Relaxed structures: Ba3Sr3AgZn2

One point defect at a time was put into Ba3Sr3AgZn2: Sr vacancy; Sr-on-Ba antisite; B interstitial. The perfect cell has 27 atoms. Its lattice was held, and the atoms relaxed.

Ba3Sr3AgZn2 (P31m), relaxed in r2SCAN:
{"group": "P31m", "cell": {"a": 8.94, "c": 5.271}, "sites": [["Ag", "1a", 0, 0, 0.9989], ["Ba", "3c", 0, 0.4014, 0.9992], ["Sr", "3c", 0, 0.7405, 0.4999], ["Zn", "2b", "1/3", "2/3", 0.5018]]}

Ba3Sr3AgZn2 (P31m), relaxed in PBEsol:
{"group": "P31m", "cell": {"a": 8.897, "c": 4.972}, "sites": [["Ag", "1a", 0, 0, 0.001], ["Ba", "3c", 0, 0.5942, 0.0007], ["Sr", "3c", 0, 0.2544, 0.5], ["Zn", "2b", "1/3", "2/3", 0.4984]]}

A neutral Sr vacancy in Ba3Sr3AgZn2 (P31m), 27-atom cell, relaxed in r2SCAN:
26
Lattice="8.94 0 5.2711 -4.47 7.7423 5.2711 -4.47 -7.7423 5.2711" pbc="T T T"
Ag 0.187 0 0.218
Sr 0.942 -2.106 2.834
Sr 0.942 2.106 2.834
Ba 3.897 0 4.806
Ag -0.16 0 5.228
Ba -2.013 -3.175 5.344
Ba -2.013 3.175 5.344
Zn 4.545 -2.69 7.725
Sr 1.313 -1.927 7.686
Sr 1.313 1.927 7.686
Zn 4.545 2.69 7.725
Sr -2.232 0 7.858
Sr 6.517 0 7.881
Zn -0.26 -4.859 7.974
Zn -0.26 4.859 7.974
Zn -4.446 -2.459 8.09
Zn -4.446 2.459 8.09
Ba 2.577 -4.724 10.349
Ag 0.308 0 10.34
Ba 2.577 4.724 10.349
Ba 3.674 0 10.572
Ba -1.771 -2.821 10.682
Ba -1.771 2.821 10.682
Ba -5.223 0 10.887
Sr 1.234 -1.922 13.208
Sr 1.234 1.922 13.208

A neutral Sr vacancy in Ba3Sr3AgZn2 (P31m), 27-atom cell, relaxed in PBEsol:
26
Lattice="8.8974 0 4.972 -4.4487 7.7054 4.972 -4.4487 -7.7054 4.972" pbc="T T T"
Ag 0.161 0 0.143
Sr 1.018 -2.043 2.625
Sr 1.018 2.043 2.625
Ba 3.901 0 4.625
Ag -0.113 0 4.941
Ba -1.968 -3.138 4.998
Ba -1.968 3.138 4.998
Zn 4.504 -2.63 7.304
Sr 1.228 -1.906 7.315
Sr 1.228 1.906 7.315
Zn 4.504 2.63 7.304
Sr -2.232 0 7.41
Sr 6.599 0 7.449
Zn -0.223 -4.86 7.531
Zn -0.223 4.86 7.531
Zn -4.436 -2.488 7.574
Zn -4.436 2.488 7.574
Ba 2.582 -4.685 9.786
Ag 0.222 0 9.818
Ba 2.582 4.685 9.786
Ba 3.657 0 9.93
Ba -1.838 -2.841 10.11
Ba -1.838 2.841 10.11
Ba -5.165 0 10.227
Sr 1.197 -1.893 12.439
Sr 1.197 1.893 12.439

A neutral Sr-on-Ba antisite in Ba3Sr3AgZn2 (P31m), 27-atom cell, relaxed in r2SCAN:
27
Lattice="8.94 0 5.2711 -4.47 7.7423 5.2711 -4.47 -7.7423 5.2711" pbc="T T T"
Ba 3.616 0 5.169
Ba -1.79 -3.085 5.295
Ag 0.005 0 5.258
Ag 8.893 0 5.278
Ba -1.79 3.085 5.295
Zn -0.013 -5.175 7.75
Zn -0.013 5.175 7.75
Sr -3.342 -5.745 7.867
Zn 4.481 -2.594 7.929
Sr 1.229 -1.994 7.857
Sr 6.555 0 7.908
Sr 1.229 1.994 7.857
Zn 4.481 2.594 7.929
Sr -3.342 5.745 7.867
Sr -2.283 0 8.037
Zn -4.488 -2.546 8.061
Zn -4.488 2.546 8.061
Ba 2.615 -4.623 10.543
Ba -1.735 -3.141 10.501
Sr -5.387 0 10.541
Ag 0.094 0 10.546
Ba -1.735 3.141 10.501
Ba 2.615 4.623 10.543
Ba 3.601 0 10.649
Sr -2.335 0 13.039
Sr 1.134 -2.01 13.265
Sr 1.134 2.01 13.265

A neutral Sr-on-Ba antisite in Ba3Sr3AgZn2 (P31m), 27-atom cell, relaxed in PBEsol:
27
Lattice="8.8974 0 4.972 -4.4487 7.7054 4.972 -4.4487 -7.7054 4.972" pbc="T T T"
Ba 3.62 0 4.927
Ba -1.806 -3.116 4.978
Ag -0.009 0 4.965
Ag 8.886 0 4.97
Ba -1.806 3.116 4.978
Sr -3.322 -5.749 7.445
Zn -0.007 -5.153 7.371
Sr 1.151 -1.956 7.435
Sr 1.151 1.956 7.435
Zn -0.007 5.153 7.371
Sr -3.322 5.749 7.445
Zn 4.454 -2.569 7.471
Sr -2.263 0 7.526
Sr 6.618 0 7.452
Zn 4.454 2.569 7.471
Zn -4.46 -2.545 7.554
Zn -4.46 2.545 7.554
Ba 2.624 -4.571 9.94
Ba -1.78 -3.136 9.928
Sr -5.324 0 9.946
Ag 0.053 0 9.944
Ba -1.78 3.136 9.928
Ba 2.624 4.571 9.94
Ba 3.618 0 9.984
Sr -2.275 0 12.365
Sr 1.131 -1.957 12.465
Sr 1.131 1.957 12.465

A neutral B interstitial in Ba3Sr3AgZn2 (P31m), 27-atom cell, relaxed in r2SCAN:
{"group": "R3", "cell": {"a": 15.485, "c": 15.813}, "sites": [["Ag", "9b", 0.0103, 0.6726, 0.9943], ["B", "3a", 0, 0, 0.4846], ["Ba", "9b", 0.1719, 0.4304, 0.342], ["Ba", "9b", 0.1854, 0.0635, 0.3385], ["Ba", "9b", 0.1923, 0.0589, 0.9849], ["Sr", "9b", 0.0718, 0.8582, 0.5192], ["Sr", "9b", 0.0804, 0.8292, 0.8186], ["Sr", "9b", 0.0846, 0.8435, 0.1561], ["Zn", "3a", 0, 0, 0.153], ["Zn", "3a", 0, 0, 0.6135], ["Zn", "3a", 0, 0, 0.7788], ["Zn", "9b", 0.0049, 0.3371, 0.8364]]}

A neutral B interstitial in Ba3Sr3AgZn2 (P31m), 27-atom cell, relaxed in PBEsol:
{"group": "R3", "cell": {"a": 15.411, "c": 14.916}, "sites": [["Ag", "9b", 0.0118, 0.6677, 0.9958], ["B", "3a", 0, 0, 0.4769], ["Ba", "9b", 0.1709, 0.433, 0.3429], ["Ba", "9b", 0.1835, 0.0589, 0.3359], ["Ba", "9b", 0.1932, 0.0587, 0.9862], ["Sr", "9b", 0.0685, 0.8546, 0.5173], ["Sr", "9b", 0.079, 0.8281, 0.8206], ["Sr", "9b", 0.0836, 0.8383, 0.1558], ["Zn", "3a", 0, 0, 0.15], ["Zn", "3a", 0, 0, 0.6135], ["Zn", "3a", 0, 0, 0.7861], ["Zn", "9b", 0.0003, 0.3279, 0.17]]}
